Relaxed structures: Ta2MoWSi2C6

Biaxial strain was applied to Ta2MoWSi2C6 in the (001) plane. Positive strain is tensile. Indices refer to the conventional cell of the ordered crystal (Cm). The atoms and the rest of the lattice relaxed, so that the only stress is the imposed one.

Ta2MoWSi2C6 (Cm), relaxed in HISS:
{"group": "Cm", "cell": {"a": 17.628, "b": 3.169, "c": 5.466, "beta": 107.64}, "sites": [["C", "2a", 0.1567, 0.5, 0.3415], ["C", "2a", 0.1725, 0, 0.8359], ["C", "2a", 0.3409, 0.5, 0.1733], ["C", "2a", 0.342, 0, 0.6775], ["C", "2a", 0.4876, 0.5, 0.9756], ["C", "2a", 0.4885, 0, 0.4952], ["Mo", "2a", 0.2164, 0, 0.5272], ["Si", "2a", 0.3732, 0, 0.3749], ["Si", "2a", 0.3737, 0.5, 0.8706], ["Ta", "2a", 0.0368, 0.5, 0.2014], ["Ta", "2a", 0.0472, 0, 0.7089], ["W", "2a", 0.2145, 0.5, 0.068]]}

Ta2MoWSi2C6 (Cm), -1.2% biaxial strain in the (001) plane, relaxed in r2SCAN:
{"group": "Cm", "cell": {"a": 17.563, "b": 3.147, "c": 5.544, "beta": 106.98}, "sites": [["C", "2a", 0.1597, 0.5, 0.3365], ["C", "2a", 0.1688, 0, 0.836], ["C", "2a", 0.3411, 0.5, 0.1726], ["C", "2a", 0.3425, 0, 0.6755], ["C", "2a", 0.4876, 0.5, 0.9808], ["C", "2a", 0.488, 0, 0.4917], ["Mo", "2a", 0.2164, 0, 0.5405], ["Si", "2a", 0.3737, 0, 0.3732], ["Si", "2a", 0.3739, 0.5, 0.8707], ["Ta", "2a", 0.0387, 0.5, 0.2036], ["Ta", "2a", 0.0447, 0, 0.7078], ["W", "2a", 0.2149, 0.5, 0.0611]]}

Ta2MoWSi2C6 (Cm), -1.2% biaxial strain in the (001) plane, relaxed in PBEsol:
{"group": "Cm", "cell": {"a": 17.528, "b": 3.13, "c": 5.501, "beta": 106.45}, "sites": [["C", "2a", 0.1579, 0.5, 0.3441], ["C", "2a", 0.1704, 0, 0.839], ["C", "2a", 0.3406, 0.5, 0.1719], ["C", "2a", 0.3421, 0, 0.6757], ["C", "2a", 0.4874, 0.5, 0.9751], ["C", "2a", 0.4876, 0, 0.4912], ["Mo", "2a", 0.2173, 0, 0.539], ["Si", "2a", 0.3734, 0, 0.372], ["Si", "2a", 0.3737, 0.5, 0.8698], ["Ta", "2a", 0.0378, 0.5, 0.1998], ["Ta", "2a", 0.0466, 0, 0.7047], ["W", "2a", 0.2151, 0.5, 0.0677]]}

Ta2MoWSi2C6 (Cm), -1.2% biaxial strain in the (001) plane, relaxed in r2SCAN+D3(BJ)-ATM:
{"group": "Cm", "cell": {"a": 17.531, "b": 3.141, "c": 5.526, "beta": 106.88}, "sites": [["C", "2a", 0.1586, 0.5, 0.3388], ["C", "2a", 0.1699, 0, 0.8366], ["C", "2a", 0.3411, 0.5, 0.1726], ["C", "2a", 0.3425, 0, 0.676], ["C", "2a", 0.4874, 0.5, 0.9786], ["C", "2a", 0.4879, 0, 0.4922], ["Mo", "2a", 0.2167, 0, 0.5379], ["Si", "2a", 0.3736, 0, 0.3732], ["Si", "2a", 0.3738, 0.5, 0.8705], ["Ta", "2a", 0.038, 0.5, 0.2021], ["Ta", "2a", 0.0456, 0, 0.7076], ["W", "2a", 0.2149, 0.5, 0.0641]]}

Ta2MoWSi2C6 (Cm), -1.2% biaxial strain in the (001) plane, relaxed in HSE06:
{"group": "Cm", "cell": {"a": 17.522, "b": 3.136, "c": 5.505, "beta": 106.57}, "sites": [["C", "2a", 0.0123, 0.5, 0.5067], ["C", "2a", 0.0123, 0, 0.0255], ["C", "2a", 0.1578, 0.5, 0.3237], ["C", "2a", 0.1592, 0, 0.8286], ["C", "2a", 0.3283, 0.5, 0.1611], ["C", "2a", 0.343, 0, 0.6535], ["Mo", "2a", 0.283, 0.5, 0.4671], ["Si", "2a", 0.1261, 0, 0.1307], ["Si", "2a", 0.1269, 0.5, 0.6276], ["Ta", "2a", 0.4528, 0.5, 0.2952], ["Ta", "2a", 0.4629, 0, 0.7999], ["W", "2a", 0.2853, 0, 0.9305]]}

Ta2MoWSi2C6 (Cm), -1.2% biaxial strain in the (001) plane, relaxed in HISS:
{"group": "Cm", "cell": {"a": 17.416, "b": 3.131, "c": 5.492, "beta": 106.61}, "sites": [["C", "2a", 0.1568, 0.5, 0.3478], ["C", "2a", 0.1723, 0, 0.8393], ["C", "2a", 0.341, 0.5, 0.1716], ["C", "2a", 0.3422, 0, 0.6764], ["C", "2a", 0.4877, 0.5, 0.9746], ["C", "2a", 0.4879, 0, 0.4937], ["Mo", "2a", 0.2168, 0, 0.5305], ["Si", "2a", 0.373, 0, 0.3724], ["Si", "2a", 0.3739, 0.5, 0.8689], ["Ta", "2a", 0.0369, 0.5, 0.1998], ["Ta", "2a", 0.0472, 0, 0.705], ["W", "2a", 0.2143, 0.5, 0.07]]}

Ta2MoWSi2C6 (Cm), +1.2% biaxial strain in the (001) plane, relaxed in r2SCAN:
{"group": "Cm", "cell": {"a": 17.784, "b": 3.223, "c": 5.485, "beta": 106.83}, "sites": [["C", "2a", 0.1595, 0.5, 0.9905], ["C", "2a", 0.1688, 0, 0.5066], ["C", "2a", 0.3409, 0.5, 0.5065], ["C", "2a", 0.3422, 0, 0.0067], ["C", "2a", 0.4877, 0.5, 0.9936], ["C", "2a", 0.4887, 0, 0.4838], ["Mo", "2a", 0.2158, 0, 0.8959], ["Si", "2a", 0.3738, 0.5, 0.8737], ["Si", "2a", 0.3741, 0, 0.3708], ["Ta", "2a", 0.0388, 0.5, 0.8718], ["Ta", "2a", 0.0447, 0, 0.3776], ["W", "2a", 0.215, 0.5, 0.3725]]}

Ta2MoWSi2C6 (Cm), +1.2% biaxial strain in the (001) plane, relaxed in PBEsol:
{"group": "Cm", "cell": {"a": 17.723, "b": 3.206, "c": 5.451, "beta": 106.63}, "sites": [["C", "2a", 0.1585, 0.5, 0.9888], ["C", "2a", 0.1699, 0, 0.5109], ["C", "2a", 0.3405, 0.5, 0.5054], ["C", "2a", 0.3417, 0, 0.0053], ["C", "2a", 0.4873, 0.5, 0.9947], ["C", "2a", 0.4887, 0, 0.482], ["Mo", "2a", 0.2165, 0, 0.8995], ["Si", "2a", 0.3734, 0.5, 0.8725], ["Si", "2a", 0.374, 0, 0.3699], ["Ta", "2a", 0.0382, 0.5, 0.8711], ["Ta", "2a", 0.0459, 0, 0.3784], ["W", "2a", 0.2154, 0.5, 0.3715]]}

Ta2MoWSi2C6 (Cm), +1.2% biaxial strain in the (001) plane, relaxed in r2SCAN+D3(BJ)-ATM:
{"group": "Cm", "cell": {"a": 17.743, "b": 3.217, "c": 5.469, "beta": 106.76}, "sites": [["C", "2a", 0.1587, 0.5, 0.9885], ["C", "2a", 0.1696, 0, 0.5087], ["C", "2a", 0.3409, 0.5, 0.5065], ["C", "2a", 0.3422, 0, 0.0064], ["C", "2a", 0.4874, 0.5, 0.9942], ["C", "2a", 0.4886, 0, 0.483], ["Mo", "2a", 0.2161, 0, 0.8983], ["Si", "2a", 0.3737, 0.5, 0.8736], ["Si", "2a", 0.3741, 0, 0.3705], ["Ta", "2a", 0.0383, 0.5, 0.8715], ["Ta", "2a", 0.0453, 0, 0.378], ["W", "2a", 0.215, 0.5, 0.3708]]}

Ta2MoWSi2C6 (Cm), +1.2% biaxial strain in the (001) plane, relaxed in HSE06:
{"group": "Cm", "cell": {"a": 17.756, "b": 3.212, "c": 5.458, "beta": 106.84}, "sites": [["C", "2a", 0.1574, 0.5, 0.9837], ["C", "2a", 0.1711, 0, 0.5107], ["C", "2a", 0.3409, 0.5, 0.5067], ["C", "2a", 0.3418, 0, 0.0055], ["C", "2a", 0.4876, 0.5, 0.9971], ["C", "2a", 0.4888, 0, 0.4815], ["Mo", "2a", 0.216, 0, 0.9027], ["Si", "2a", 0.3735, 0.5, 0.8741], ["Si", "2a", 0.3736, 0, 0.3696], ["Ta", "2a", 0.0376, 0.5, 0.8705], ["Ta", "2a", 0.0464, 0, 0.3802], ["W", "2a", 0.2153, 0.5, 0.3677]]}

Ta2MoWSi2C6 (Cm), +1.2% biaxial strain in the (001) plane, relaxed in HISS:
{"group": "Cm", "cell": {"a": 17.674, "b": 3.207, "c": 5.438, "beta": 107.0}, "sites": [["C", "2a", 0.1561, 0.5, 0.9761], ["C", "2a", 0.1731, 0, 0.5139], ["C", "2a", 0.3409, 0.5, 0.5065], ["C", "2a", 0.3419, 0, 0.0049], ["C", "2a", 0.4874, 0.5, 0.9988], ["C", "2a", 0.4892, 0, 0.4813], ["Mo", "2a", 0.216, 0, 0.9106], ["Si", "2a", 0.3734, 0.5, 0.8745], ["Si", "2a", 0.3734, 0, 0.3693], ["Ta", "2a", 0.0366, 0.5, 0.8704], ["Ta", "2a", 0.0477, 0, 0.3814], ["W", "2a", 0.2144, 0.5, 0.3621]]}

Ta2MoWSi2C6 (Cm), +2.4% biaxial strain in the (001) plane, relaxed in r2SCAN:
{"group": "Cm", "cell": {"a": 17.775, "b": 3.262, "c": 5.455, "beta": 105.5}, "sites": [["C", "2a", 0.1594, 0.5, 0.994], ["C", "2a", 0.1687, 0, 0.509], ["C", "2a", 0.3407, 0.5, 0.5048], ["C", "2a", 0.3421, 0, 0.0052], ["C", "2a", 0.4878, 0.5, 0.9932], ["C", "2a", 0.489, 0, 0.4839], ["Mo", "2a", 0.2157, 0, 0.8976], ["Si", "2a", 0.3738, 0.5, 0.8718], ["Si", "2a", 0.3742, 0, 0.369], ["Ta", "2a", 0.039, 0.5, 0.8713], ["Ta", "2a", 0.0447, 0, 0.376], ["W", "2a", 0.2148, 0.5, 0.3743]]}

Ta2MoWSi2C6 (Cm), +2.4% biaxial strain in the (001) plane, relaxed in PBEsol:
{"group": "Cm", "cell": {"a": 17.658, "b": 3.244, "c": 5.42, "beta": 105.03}, "sites": [["C", "2a", 0.158, 0.5, 0.9964], ["C", "2a", 0.1701, 0, 0.5166], ["C", "2a", 0.3405, 0.5, 0.5034], ["C", "2a", 0.3414, 0, 0.0036], ["C", "2a", 0.4871, 0.5, 0.9927], ["C", "2a", 0.4892, 0, 0.4795], ["Mo", "2a", 0.216, 0, 0.9034], ["Si", "2a", 0.3731, 0.5, 0.8699], ["Si", "2a", 0.3743, 0, 0.3672], ["Ta", "2a", 0.0382, 0.5, 0.8682], ["Ta", "2a", 0.0463, 0, 0.3737], ["W", "2a", 0.2155, 0.5, 0.3755]]}

Ta2MoWSi2C6 (Cm), +2.4% biaxial strain in the (001) plane, relaxed in r2SCAN+D3(BJ)-ATM:
{"group": "Cm", "cell": {"a": 17.72, "b": 3.255, "c": 5.44, "beta": 105.37}, "sites": [["C", "2a", 0.1584, 0.5, 0.9932], ["C", "2a", 0.1697, 0, 0.5121], ["C", "2a", 0.3408, 0.5, 0.5048], ["C", "2a", 0.3421, 0, 0.005], ["C", "2a", 0.4875, 0.5, 0.9935], ["C", "2a", 0.4891, 0, 0.4822], ["Mo", "2a", 0.2157, 0, 0.9007], ["Si", "2a", 0.3736, 0.5, 0.8716], ["Si", "2a", 0.3743, 0, 0.3685], ["Ta", "2a", 0.0384, 0.5, 0.8701], ["Ta", "2a", 0.0454, 0, 0.3753], ["W", "2a", 0.215, 0.5, 0.3731]]}

Ta2MoWSi2C6 (Cm), +2.4% biaxial strain in the (001) plane, relaxed in HSE06:
{"group": "Cm", "cell": {"a": 17.702, "b": 3.25, "c": 5.429, "beta": 105.31}, "sites": [["C", "2a", 0.1565, 0.5, 0.9896], ["C", "2a", 0.1717, 0, 0.517], ["C", "2a", 0.3409, 0.5, 0.5048], ["C", "2a", 0.3417, 0, 0.004], ["C", "2a", 0.4874, 0.5, 0.9957], ["C", "2a", 0.4896, 0, 0.4795], ["Mo", "2a", 0.2157, 0, 0.9073], ["Si", "2a", 0.3732, 0.5, 0.8717], ["Si", "2a", 0.3739, 0, 0.367], ["Ta", "2a", 0.0374, 0.5, 0.8679], ["Ta", "2a", 0.0469, 0, 0.3758], ["W", "2a", 0.2152, 0.5, 0.3698]]}

Ta2MoWSi2C6 (Cm), +2.4% biaxial strain in the (001) plane, relaxed in HISS:
{"group": "Cm", "cell": {"a": 17.625, "b": 3.245, "c": 5.413, "beta": 105.51}, "sites": [["C", "2a", 0.1559, 0.5, 0.9841], ["C", "2a", 0.173, 0, 0.5177], ["C", "2a", 0.341, 0.5, 0.5051], ["C", "2a", 0.3418, 0, 0.0039], ["C", "2a", 0.4874, 0.5, 0.9968], ["C", "2a", 0.4898, 0, 0.4801], ["Mo", "2a", 0.2155, 0, 0.9127], ["Si", "2a", 0.3731, 0.5, 0.8724], ["Si", "2a", 0.3736, 0, 0.3669], ["Ta", "2a", 0.0368, 0.5, 0.868], ["Ta", "2a", 0.0475, 0, 0.3761], ["W", "2a", 0.2146, 0.5, 0.3662]]}

Ta2MoWSi2C6 (Cm), +2.4% biaxial strain in the (001) plane, other dimensions held, relaxed in r2SCAN:
{"group": "Cm", "cell": {"a": 18.08, "b": 3.262, "c": 5.527, "beta": 107.13}, "sites": [["C", "2a", 0.1605, 0.5, 0.9907], ["C", "2a", 0.1676, 0, 0.5016], ["C", "2a", 0.3404, 0.5, 0.5056], ["C", "2a", 0.3419, 0, 0.0063], ["C", "2a", 0.4886, 0.5, 0.9936], ["C", "2a", 0.4893, 0, 0.4867], ["Mo", "2a", 0.2154, 0, 0.8925], ["Si", "2a", 0.374, 0.5, 0.8741], ["Si", "2a", 0.3741, 0, 0.3715], ["Ta", "2a", 0.0397, 0.5, 0.8748], ["Ta", "2a", 0.044, 0, 0.3789], ["W", "2a", 0.2144, 0.5, 0.3737]]}

Ta2MoWSi2C6 (Cm), +2.4% biaxial strain in the (001) plane, other dimensions held, relaxed in PBEsol:
{"group": "Cm", "cell": {"a": 18.067, "b": 3.244, "c": 5.491, "beta": 107.15}, "sites": [["C", "2a", 0.1597, 0.5, 0.987], ["C", "2a", 0.1685, 0, 0.5034], ["C", "2a", 0.34, 0.5, 0.5047], ["C", "2a", 0.3414, 0, 0.0051], ["C", "2a", 0.4883, 0.5, 0.9952], ["C", "2a", 0.4892, 0, 0.486], ["Mo", "2a", 0.216, 0, 0.8949], ["Si", "2a", 0.3736, 0.5, 0.8738], ["Si", "2a", 0.3739, 0, 0.3714], ["Ta", "2a", 0.0394, 0.5, 0.8753], ["Ta", "2a", 0.045, 0, 0.3811], ["W", "2a", 0.215, 0.5, 0.372]]}

Ta2MoWSi2C6 (Cm), +2.4% biaxial strain in the (001) plane, other dimensions held, relaxed in r2SCAN+D3(BJ)-ATM:
{"group": "Cm", "cell": {"a": 18.046, "b": 3.255, "c": 5.511, "beta": 107.1}, "sites": [["C", "2a", 0.1595, 0.5, 0.9879], ["C", "2a", 0.1686, 0, 0.5039], ["C", "2a", 0.3405, 0.5, 0.5058], ["C", "2a", 0.342, 0, 0.0062], ["C", "2a", 0.4883, 0.5, 0.9944], ["C", "2a", 0.4893, 0, 0.4857], ["Mo", "2a", 0.2155, 0, 0.8955], ["Si", "2a", 0.3739, 0.5, 0.8742], ["Si", "2a", 0.3741, 0, 0.3714], ["Ta", "2a", 0.0391, 0.5, 0.8742], ["Ta", "2a", 0.0447, 0, 0.3795], ["W", "2a", 0.2145, 0.5, 0.3713]]}

Ta2MoWSi2C6 (Cm), +2.4% biaxial strain in the (001) plane, other dimensions held, relaxed in HSE06:
{"group": "Cm", "cell": {"a": 18.069, "b": 3.25, "c": 5.496, "beta": 107.21}, "sites": [["C", "2a", 0.1579, 0.5, 0.9814], ["C", "2a", 0.1703, 0, 0.5057], ["C", "2a", 0.3404, 0.5, 0.5062], ["C", "2a", 0.3417, 0, 0.0054], ["C", "2a", 0.4885, 0.5, 0.9976], ["C", "2a", 0.4895, 0, 0.4843], ["Mo", "2a", 0.2156, 0, 0.9004], ["Si", "2a", 0.3735, 0, 0.3706], ["Si", "2a", 0.3737, 0.5, 0.875], ["Ta", "2a", 0.0384, 0.5, 0.8736], ["Ta", "2a", 0.0458, 0, 0.3825], ["W", "2a", 0.2147, 0.5, 0.3672]]}

Ta2MoWSi2C6 (Cm), +2.4% biaxial strain in the (001) plane, other dimensions held, relaxed in HISS:
{"group": "Cm", "cell": {"a": 17.988, "b": 3.245, "c": 5.479, "beta": 107.39}, "sites": [["C", "2a", 0.1566, 0.5, 0.9743], ["C", "2a", 0.1723, 0, 0.509], ["C", "2a", 0.3406, 0.5, 0.5063], ["C", "2a", 0.3417, 0, 0.0051], ["C", "2a", 0.4882, 0.5, 0.999], ["C", "2a", 0.4898, 0, 0.4837], ["Mo", "2a", 0.2156, 0, 0.9088], ["Si", "2a", 0.3732, 0, 0.3703], ["Si", "2a", 0.3736, 0.5, 0.8756], ["Ta", "2a", 0.0374, 0.5, 0.8731], ["Ta", "2a", 0.0471, 0, 0.3834], ["W", "2a", 0.2139, 0.5, 0.3614]]}
